Relaxed structures: Ge4F4I3Br

In Ge4F4I3Br, every Ge atom was replaced by Sn or Pb. Each began in the structure of Ge4F4I3Br, and the atoms and the lattice relaxed within its symmetry.

Ge4F4I3Br (Cm), relaxed in vdW-DF3-opt1 (Quantum ESPRESSO):
{"group": "Cm", "cell": {"a": 8.361, "b": 7.912, "c": 9.511, "beta": 116.04}, "sites": [["Br", "2a", 0.3523, 0, 0.1848], ["F", "2a", 0.2695, 0.5, 0.5045], ["F", "2a", 0.2709, 0, 0.5075], ["F", "4b", 0.0108, 0.2521, 0.4888], ["Ge", "2a", 0.1789, 0.5, 0.657], ["Ge", "2a", 0.1812, 0, 0.6615], ["Ge", "4b", 0.2686, 0.2453, 0.3362], ["I", "2a", 0.352, 0.5, 0.1627], ["I", "4b", 0.4383, 0.2501, 0.836]]}

Ge4F4I3Br (Cm), relaxed in r2SCAN+rVV10+SOC (our DFT code):
{"group": "Cm", "cell": {"a": 8.6, "b": 8.021, "c": 9.599, "beta": 116.56}, "sites": [["Br", "2a", 0.3987, 0.5, 0.8134], ["F", "2a", 0.4817, 0.5, 0.4867], ["F", "2a", 0.4831, 0, 0.4896], ["F", "4b", 0.2481, 0.2529, 0.5173], ["Ge", "2a", 0.0596, 0, 0.336], ["Ge", "2a", 0.0618, 0.5, 0.34], ["Ge", "4b", 0.4754, 0.2551, 0.6667], ["I", "2a", 0.3991, 0, 0.8358], ["I", "4b", 0.3143, 0.25, 0.1653]]}

Ge4F4I3Br (Cm), relaxed in LDA (SIESTA):
{"group": "Cm", "cell": {"a": 7.843, "b": 7.681, "c": 9.25, "beta": 115.06}, "sites": [["Br", "2a", 0.3621, 0, 0.1845], ["F", "2a", 0.2765, 0.5, 0.4999], ["F", "2a", 0.2769, 0, 0.5015], ["F", "4b", 0.0226, 0.2501, 0.494], ["Ge", "2a", 0.1603, 0, 0.659], ["Ge", "2a", 0.1615, 0.5, 0.6565], ["Ge", "4b", 0.2522, 0.2457, 0.3371], ["I", "2a", 0.3581, 0.5, 0.1591], ["I", "4b", 0.4478, 0.2498, 0.8387]]}

Sn4F4I3Br (Cm), relaxed in rVV10 (our DFT code):
{"group": "Cm", "cell": {"a": 8.567, "b": 8.385, "c": 9.694, "beta": 116.2}, "sites": [["Br", "2a", 0.3842, 0.5, 0.8185], ["F", "2a", 0.4699, 0, 0.5025], ["F", "2a", 0.4715, 0.5, 0.5021], ["F", "4b", 0.2224, 0.2494, 0.5029], ["I", "2a", 0.3889, 0, 0.8456], ["I", "4b", 0.2951, 0.2505, 0.1551], ["Sn", "2a", 0.0946, 0.5, 0.3387], ["Sn", "2a", 0.0976, 0, 0.3375], ["Sn", "4b", 0.009, 0.2465, 0.6696]]}

Sn4F4I3Br (Cm), relaxed in r2SCAN+rVV10+SOC (our DFT code):
{"group": "Cm", "cell": {"a": 8.769, "b": 8.377, "c": 9.507, "beta": 117.4}, "sites": [["Br", "2a", 0.325, 0.5, 0.184], ["F", "2a", 0.2263, 0.5, 0.4989], ["F", "2a", 0.2271, 0, 0.5003], ["F", "4b", 0.4752, 0.2511, 0.495], ["I", "2a", 0.2993, 0, 0.1583], ["I", "4b", 0.3938, 0.2492, 0.8418], ["Sn", "2a", 0.4939, 0.5, 0.6619], ["Sn", "2a", 0.4962, 0, 0.6641], ["Sn", "4b", 0.0769, 0.2464, 0.3294]]}

Pb4F4I3Br (I4mm), relaxed in rVV10 (our DFT code):
{"group": "I4mm", "cell": {"a": 5.991, "c": 17.524}, "sites": [["Br", "2a", 0, 0, 0.9543], ["F", "8c", 0.249, 0.249, 0.2965], ["I", "2a", 0, 0, 0.4689], ["I", "4b", 0, 0.5, 0.1214], ["Pb", "2a", 0, 0, 0.2126], ["Pb", "2a", 0, 0, 0.7138], ["Pb", "4b", 0, 0.5, 0.381]]}

Pb4F4I3Br (I4mm), relaxed in vdW-DF3-opt1 (Quantum ESPRESSO):
{"group": "I4mm", "cell": {"a": 5.902, "c": 17.229}, "sites": [["Br", "2a", 0, 0, 0.3863], ["F", "8c", 0.249, 0.249, 0.0435], ["I", "2a", 0, 0, 0.8714], ["I", "4b", 0, 0.5, 0.2183], ["Pb", "2a", 0, 0, 0.1278], ["Pb", "2a", 0, 0, 0.6268], ["Pb", "4b", 0, 0.5, 0.4586]]}

Pb4F4I3Br (I4mm), relaxed in r2SCAN+rVV10+SOC (our DFT code):
{"group": "I4mm", "cell": {"a": 5.906, "c": 17.462}, "sites": [["Br", "2a", 0, 0, 0.3886], ["F", "8c", 0.249, 0.249, 0.0435], ["I", "2a", 0, 0, 0.8733], ["I", "4b", 0, 0.5, 0.216], ["Pb", "2a", 0, 0, 0.1267], ["Pb", "2a", 0, 0, 0.6255], ["Pb", "4b", 0, 0.5, 0.4602]]}

Pb4F4I3Br (I4mm), relaxed in LDA (SIESTA):
{"group": "I4mm", "cell": {"a": 5.867, "c": 16.152}, "sites": [["Br", "2a", 0, 0, 0.9589], ["F", "8c", 0.2489, 0.2489, 0.2965], ["I", "2a", 0, 0, 0.4727], ["I", "4b", 0, 0.5, 0.1161], ["Pb", "2a", 0, 0, 0.2094], ["Pb", "2a", 0, 0, 0.7105], ["Pb", "4b", 0, 0.5, 0.3853]]}
